Relaxed structures: KLaFe2O6

One point defect at a time was put into KLaFe2O6: K vacancy; La-on-K antisite. The perfect cell has 40 atoms. Its lattice was held, and the atoms relaxed.

A neutral K vacancy in KLaFe2O6 (P4/mmm), 40-atom cell, spin-polarized, relaxed in r2SCAN:
{"group": "I4/mmm", "cell": {"a": 7.687, "c": 15.298}, "sites": [["Fe", "16m", 0.2475, 0.2475, 0.12], ["K", "2b", 0, 0, 0.5], ["K", "4c", 0, 0.5, 0], ["La", "4d", 0, 0.5, 0.25], ["La", "4e", 0, 0, 0.2498], ["O", "8f", 0.25, 0.25, 0.25], ["O", "8h", 0.25, 0.25, 0.5], ["O", "16n", 0, 0.2505, 0.3668], ["O", "16n", 0, 0.2514, 0.1349]]}

A neutral K vacancy in KLaFe2O6 (P4/mmm), 40-atom cell, spin-polarized, relaxed in PBEsol:
{"group": "I4/mmm", "cell": {"a": 7.55, "c": 15.171}, "sites": [["Fe", "16m", 0.2474, 0.2474, 0.1195], ["K", "2b", 0, 0, 0.5], ["K", "4c", 0, 0.5, 0], ["La", "4d", 0, 0.5, 0.25], ["La", "4e", 0, 0, 0.25], ["O", "8f", 0.25, 0.25, 0.25], ["O", "8h", 0.2491, 0.2491, 0], ["O", "16n", 0, 0.2506, 0.3674], ["O", "16n", 0, 0.2508, 0.1339]]}

A neutral La-on-K antisite in KLaFe2O6 (P4/mmm), 40-atom cell, spin-polarized, relaxed in r2SCAN:
{"group": "I4/mmm", "cell": {"a": 7.687, "c": 15.298}, "sites": [["Fe", "16m", 0.2489, 0.2489, 0.3774], ["K", "2b", 0, 0, 0.5], ["K", "4c", 0, 0.5, 0], ["La", "2a", 0, 0, 0], ["La", "4d", 0, 0.5, 0.25], ["La", "4e", 0, 0, 0.2521], ["O", "8f", 0.25, 0.25, 0.25], ["O", "8h", 0.239, 0.239, 0], ["O", "16n", 0, 0.2423, 0.1308], ["O", "16n", 0, 0.2518, 0.3668]]}

A neutral La-on-K antisite in KLaFe2O6 (P4/mmm), 40-atom cell, spin-polarized, relaxed in PBEsol:
{"group": "I4/mmm", "cell": {"a": 7.55, "c": 15.171}, "sites": [["Fe", "16m", 0.2489, 0.2489, 0.378], ["K", "2b", 0, 0, 0.5], ["K", "4c", 0, 0.5, 0], ["La", "2a", 0, 0, 0], ["La", "4d", 0, 0.5, 0.25], ["La", "4e", 0, 0, 0.2519], ["O", "8f", 0.25, 0.25, 0.25], ["O", "8h", 0.2413, 0.2413, 0], ["O", "16n", 0, 0.2426, 0.1299], ["O", "16n", 0, 0.2517, 0.3676]]}
